Relaxed structures: SiO2

Films of SiO2 with (110) faces were cut to different thicknesses. Each has the bulk's composition, and bare surfaces. The in-plane lattice was held at the bulk's, and all atoms relaxed.

The (110) surface of SiO2 (C2221), 13.0 Å film, relaxed in PBEsol (Quantum ESPRESSO):
36
Lattice="8.3118 0 0 0 5.0733 0 0 0 25.0712" pbc="T T F"
O 7.51 3.004 6.773
O 1.933 3.111 7.361
O 4.339 4.397 7.401
Si 3.447 3.109 7.678
Si 0.271 2.816 7.852
O 4.24 1.84 8.165
Si 4.792 0.359 8.604
O 0.514 1.339 8.572
O 6.342 0.395 8.895
O 0.207 3.843 9.171
Si 7.918 0.255 9.336
O 3.9 4.875 9.856
O 7.915 0.561 10.953
Si 3.701 0.182 11.448
O 4.411 1.626 11.655
O 2.126 0.254 11.758
Si 0.567 0.161 12.184
O 4.441 4.154 12.358
O 0.285 3.73 12.713
Si 4.723 2.649 12.887
O 6.281 2.557 13.313
O 0.255 1.184 13.416
Si 7.857 2.628 13.623
O 3.759 2.25 14.118
O 8.056 3.009 15.215
Si 3.762 2.555 15.735
O 4.363 4.041 15.9
O 2.186 2.416 16.176
O 4.67 1.472 16.499
Si 0.636 2.452 16.467
O 0.084 0.97 16.906
Si 4.427 5.068 17.219
Si 7.603 4.775 17.394
O 0.183 3.487 17.67
O 6.089 4.772 17.71
O 3.354 4.879 18.298
